Relaxed structures: AlB7P8

In AlB7P8, every Al atom was replaced by Sc, Ga or In. Each began in the structure of AlB7P8, and the atoms and the lattice relaxed within its symmetry.

ScB7P8 (Pmm2), unstable to distortion according to a learned potential, relaxed in r2SCAN+D3(BJ) (VASP):
{"group": "Pmm2", "cell": {"a": 3.29, "b": 13.716, "c": 5.561}, "sites": [["B", "1b", 0, 0.5, 0.1388], ["B", "1c", 0.5, 0, 0.8526], ["B", "1d", 0.5, 0.5, 0.6391], ["B", "2g", 0, 0.2341, 0.4954], ["B", "2h", 0.5, 0.2286, 0.9914], ["P", "1a", 0, 0, 0.7067], ["P", "1b", 0, 0.5, 0.8043], ["P", "1c", 0.5, 0, 0.4729], ["P", "1d", 0.5, 0.5, 0.3033], ["P", "2g", 0, 0.2215, 0.1587], ["P", "2h", 0.5, 0.2449, 0.658], ["Sc", "1a", 0, 0, 0.1422]]}

ScB7P8 (Pmm2), unstable to distortion according to a learned potential, relaxed in rev-vdW-DF2 (VASP):
{"group": "Pmm2", "cell": {"a": 3.305, "b": 13.385, "c": 5.603}, "sites": [["B", "1b", 0, 0.5, 0.1424], ["B", "1c", 0.5, 0, 0.8509], ["B", "1d", 0.5, 0.5, 0.6428], ["B", "2g", 0, 0.2343, 0.4962], ["B", "2h", 0.5, 0.228, 0.9915], ["P", "1a", 0, 0, 0.7035], ["P", "1b", 0, 0.5, 0.8083], ["P", "1c", 0.5, 0, 0.4641], ["P", "1d", 0.5, 0.5, 0.3069], ["P", "2g", 0, 0.2225, 0.1597], ["P", "2h", 0.5, 0.2475, 0.6587], ["Sc", "1a", 0, 0, 0.1355]]}

GaB7P8 (Pmm2), unstable to distortion according to a learned potential, relaxed in rev-vdW-DF2 (VASP):
{"group": "Pmm2", "cell": {"a": 3.29, "b": 14.315, "c": 5.754}, "sites": [["B", "1b", 0, 0.5, 0.1697], ["B", "1c", 0.5, 0, 0.6681], ["B", "1d", 0.5, 0.5, 0.6697], ["B", "2g", 0, 0.2497, 0.5008], ["B", "2h", 0.5, 0.2499, 0.0001], ["Ga", "1a", 0, 0, 0.1526], ["P", "1a", 0, 0, 0.7941], ["P", "1b", 0, 0.5, 0.837], ["P", "1c", 0.5, 0, 0.3656], ["P", "1d", 0.5, 0.5, 0.3369], ["P", "2g", 0, 0.249, 0.1677], ["P", "2h", 0.5, 0.2504, 0.6679]]}

InB7P8 (Pmm2), unstable to distortion according to a learned potential, relaxed in r2SCAN+D3(BJ) (VASP):
{"group": "Pmm2", "cell": {"a": 3.295, "b": 14.611, "c": 5.863}, "sites": [["B", "1b", 0, 0.5, 0.1708], ["B", "1c", 0.5, 0, 0.6756], ["B", "1d", 0.5, 0.5, 0.6709], ["B", "2g", 0, 0.2491, 0.4989], ["B", "2h", 0.5, 0.2492, 0.9978], ["In", "1a", 0, 0, 0.1462], ["P", "1a", 0, 0, 0.78], ["P", "1b", 0, 0.5, 0.8387], ["P", "1c", 0.5, 0, 0.3874], ["P", "1d", 0.5, 0.5, 0.3386], ["P", "2g", 0, 0.2482, 0.1661], ["P", "2h", 0.5, 0.2499, 0.6664]]}

InB7P8 (Pmm2), unstable to distortion according to a learned potential, relaxed in rev-vdW-DF2 (VASP):
{"group": "Pmm2", "cell": {"a": 3.312, "b": 14.261, "c": 5.896}, "sites": [["B", "1b", 0, 0.5, 0.1721], ["B", "1c", 0.5, 0, 0.6738], ["B", "1d", 0.5, 0.5, 0.6722], ["B", "2g", 0, 0.2499, 0.4994], ["B", "2h", 0.5, 0.2502, 0.9981], ["In", "1a", 0, 0, 0.1439], ["P", "1a", 0, 0, 0.7773], ["P", "1b", 0, 0.5, 0.84], ["P", "1c", 0.5, 0, 0.3858], ["P", "1d", 0.5, 0.5, 0.3398], ["P", "2g", 0, 0.2494, 0.1665], ["P", "2h", 0.5, 0.2511, 0.6669]]}
